Relaxed structures: Fe

In pure Fe, every Fe atom was replaced by Co, Ni or Ru. Each began in the structure of Fe, and the atoms and the lattice relaxed within its symmetry.

Fe (Pm-3n), spin-polarized, relaxed in HSE12:
{"group": "Pm-3n", "cell": {"a": 4.685}, "sites": [["Fe", "2a", 0, 0, 0], ["Fe", "6c", 0, 0.5, 0.25]]}

Co (Pm-3n), spin-polarized, relaxed in r2SCAN+rVV10:
{"group": "Pm-3n", "cell": {"a": 4.423}, "sites": [["Co", "2a", 0, 0, 0], ["Co", "6c", 0, 0.5, 0.25]]}

Co (Pm-3n), spin-polarized, relaxed in HSE12:
{"group": "Pm-3n", "cell": {"a": 4.575}, "sites": [["Co", "2a", 0, 0, 0], ["Co", "6c", 0, 0.5, 0.25]]}

Ni (Pm-3n), spin-polarized, unstable to distortion according to a learned potential, relaxed in r2SCAN+rVV10:
{"group": "Pm-3n", "cell": {"a": 4.398}, "sites": [["Ni", "2a", 0, 0, 0], ["Ni", "6c", 0, 0.5, 0.25]]}

Ni (Pm-3n), spin-polarized, unstable to distortion according to a learned potential, relaxed in HSE12 (doubtful):
{"group": "Pm-3n", "cell": {"a": 4.527}, "sites": [["Ni", "2a", 0, 0, 0], ["Ni", "6c", 0, 0.5, 0.25]]}

Ru (Pm-3n), unstable to distortion according to a learned potential, relaxed in r2SCAN+rVV10:
{"group": "Pm-3n", "cell": {"a": 4.797}, "sites": [["Ru", "2a", 0, 0, 0], ["Ru", "6c", 0, 0.5, 0.25]]}

Ru (Pm-3n), unstable to distortion according to a learned potential, relaxed in HSE12:
{"group": "Pm-3n", "cell": {"a": 4.77}, "sites": [["Ru", "2a", 0, 0, 0], ["Ru", "6c", 0, 0.5, 0.25]]}
